Relaxed structures: Mg2SnSiN4

Films of Mg2SnSiN4 with (100) faces were cut to different thicknesses. Each has the bulk's composition, and bare surfaces. The in-plane lattice was held at the bulk's, and all atoms relaxed.

The (100) surface of Mg2SnSiN4 (I-4), 4.7 Å film, relaxed in PBE (VASP):
16
Lattice="4.7384 0 0 0 8.8892 0 0 0 17.449" pbc="T T F"
N 2.459 2.074 7.478
Mg 4.637 2.632 7.45
Sn 2.504 8.724 7.595
N 4.682 4.83 7.705
N 4.588 8.232 7.676
Mg 2.432 4.695 7.771
N 2.022 6.694 7.995
Si 0.284 6.565 8.164
Si 2.086 2.12 9.285
N 0.347 2.249 9.454
Mg 4.676 0.25 9.678
N 2.426 0.386 9.744
N 2.519 3.787 9.773
Sn 4.603 4.279 9.854
N 4.648 6.519 9.971
Mg 2.471 7.076 9.999

The (100) surface of Mg2SnSiN4 (I-4), 7.1 Å film, relaxed in PBE (VASP):
24
Lattice="4.7384 0 0 0 8.8892 0 0 0 19.8182" pbc="T T F"
N 4.285 5.282 6.695
N 0.83 7.978 6.766
Sn 2.516 0.069 7.318
Mg 2.531 4.704 7.513
Si 0.079 6.666 7.58
Mg 4.57 2.003 7.726
N 3.667 7.585 8.568
N 1.112 5.659 8.651
N 3.37 3.251 8.838
N 1.341 1.25 8.869
Si 2.369 2.234 9.909
Sn 0 4.433 9.909
Mg 2.369 6.757 9.909
Mg 0 8.797 9.909
N 3.397 1.25 10.949
N 1.368 3.251 10.98
N 3.627 5.659 11.168
N 1.072 7.585 11.25
Mg 0.169 2.003 12.092
Si 4.66 6.666 12.238
Mg 2.207 4.704 12.305
Sn 2.222 0.069 12.501
N 0.453 5.282 13.124
N 3.909 7.978 13.052

The (100) surface of Mg2SnSiN4 (I-4), 9.5 Å film, relaxed in PBE (VASP):
32
Lattice="4.7384 0 0 0 8.8892 0 0 0 22.1874" pbc="T T F"
N 4.319 5.192 6.726
N 0.767 7.981 6.82
Sn 2.505 0.04 7.322
Mg 2.52 4.726 7.528
Si 0.083 6.599 7.595
Mg 4.562 2.152 7.672
N 3.633 7.516 8.561
N 1.158 5.707 8.705
N 1.323 1.288 8.773
N 3.349 3.285 8.867
Mg 0.024 8.823 9.8
Si 2.326 2.239 9.871
Sn 0.006 4.473 9.92
Mg 2.425 6.675 10.034
N 3.378 1.191 10.852
N 1.32 3.226 10.944
N 1.049 7.671 11.243
N 3.729 5.636 11.335
Mg 4.683 2.23 12.154
Sn 2.363 0.029 12.267
Si 0.043 6.684 12.316
Mg 2.345 4.378 12.388
N 3.759 7.73 13.32
N 1.046 5.732 13.414
N 1.211 1.263 13.482
N 3.475 3.072 13.626
Mg 2.546 6.596 14.515
Si 2.286 2.155 14.593
Mg 4.588 0.282 14.66
Sn 4.602 4.484 14.865
N 1.602 3.536 15.368
N 2.788 0.747 15.461

The (100) surface of Mg2SnSiN4 (I-4), 11.8 Å film, relaxed in PBE (VASP):
40
Lattice="4.7384 0 0 0 8.8892 0 0 0 24.5566" pbc="T T F"
N 4.301 5.208 6.725
N 0.772 7.979 6.817
Sn 2.506 0.049 7.31
Mg 2.516 4.715 7.531
Si 0.077 6.607 7.597
Mg 4.563 2.122 7.681
N 3.638 7.544 8.557
N 1.148 5.696 8.701
N 1.333 1.273 8.787
N 3.345 3.269 8.866
Mg 0.015 8.841 9.817
Si 2.332 2.227 9.887
Sn 0.007 4.447 9.915
Mg 2.399 6.712 10.003
N 3.398 1.214 10.892
N 1.303 3.192 10.959
N 3.71 5.661 11.26
N 1.031 7.7 11.255
Sn 2.369 0.039 12.278
Mg 0 2.177 12.278
Mg 2.369 4.42 12.278
Si 0 6.681 12.278
N 1.029 5.661 13.297
N 3.708 7.7 13.302
N 3.435 3.192 13.598
N 1.341 1.214 13.664
Sn 4.732 4.447 14.642
Mg 2.339 6.712 14.554
Si 2.407 2.227 14.67
Mg 4.723 8.841 14.739
N 1.394 3.269 15.69
N 3.406 1.273 15.769
N 3.591 5.696 15.856
N 1.1 7.544 16
Mg 0.176 2.122 16.875
Mg 2.223 4.715 17.025
Si 4.662 6.607 16.96
Sn 2.232 0.049 17.247
N 3.966 7.979 17.74
N 0.438 5.208 17.832
